Computed properties of TlMgZnBO3Br2 (R3)

This crystal was built from KZn2BO3Br2 (R32) by replacing 50% of the Zn by Mg in an ordered pattern, then replacing K by Tl.

Structure relaxed by HSE06 in our DFT code. Relaxed separately: r2SCAN (our DFT code), LDA+U (VASP; U = 5 eV on Zn d) and the machine-learned potential SevenNet-l3i5.

Computing times, on virtual CPUs of a shared AMD EPYC server
Method | k-points | One run
HSE06 (our DFT code) | 6×6×6 | 58 s on 6 CPUs
r2SCAN (our DFT code) | 6×6×6 | 67 s on 1 CPU
LDA+U (VASP) | 6×6×6 | not given
r2SCAN (our DFT code, second run) | 6×6×6 | 49 s on 1 CPU
mBEEF (VASP) | 6×6×6 | not given
PBE0 (our DFT code) | 3×3×3 | 61 s on 1 CPU
SevenNet-l3i5 | n/a | under 1 s on 1 CPU
One run is the wall time to compute the 9-atom cell from scratch, at fixed geometry with those k-points, plus any analysis of its bands, orbitals and charges, which differs between methods. Semilocal runs correct the energies, forces and stresses of PBE0 (our DFT code) for a coarse k-mesh, and a single run's time leaves them out.

Spin-orbit coupling is left out of the properties listed below, though the crystal holds Tl. The formation energy's elemental references include the Br2 molecule.

Trigonal, R3 (No. 146, hexagonal axes), with a = 4.977 Å, c = 29.695 Å
B 3a (0, 0, 0.5007)
O 9b (0.0568, 0.6653, 0.1670)
Tl 3a (0, 0, 0.9993)
Mg 3a (0, 0, 0.8101)
Zn 3a (0, 0, 0.1914)
Br 3a (0, 0, 0.7249), 3a (0, 0, 0.2727)

Mg has 1 Br at 2.53 and 3 O at 1.94 Å; Tl has 6 Br at 3.36 to 3.38 Å; Zn has 1 Br at 2.42 and 3 O at 1.96 Å.

At 0 K, HSE06 finds no imaginary vibration at the zone centre.

Property | Method and value
Band gap (eV) | HSE06 gives 4.40, r2SCAN gives 3.80, LDA+U gives 2.90
Formation energy (eV/atom) | HSE06 gives −1.936, r2SCAN gives −2.004, SevenNet-l3i5 gives −1.849
Volume per atom (Å³) | HSE06 gives 23.59, r2SCAN gives 23.21, LDA+U gives 21.42, SevenNet-l3i5 gives 24.04
Bulk modulus (GPa) | SevenNet-l3i5 gives 33
Harmonic-mean electron mass (m_e) | r2SCAN gives 0.542, LDA+U gives 0.544
Harmonic-mean hole mass (m_e) | r2SCAN gives 2.64, LDA+U gives 2.08
Shear modulus (GPa) | SevenNet-l3i5 gives 12

In HSE06 the gap is indirect.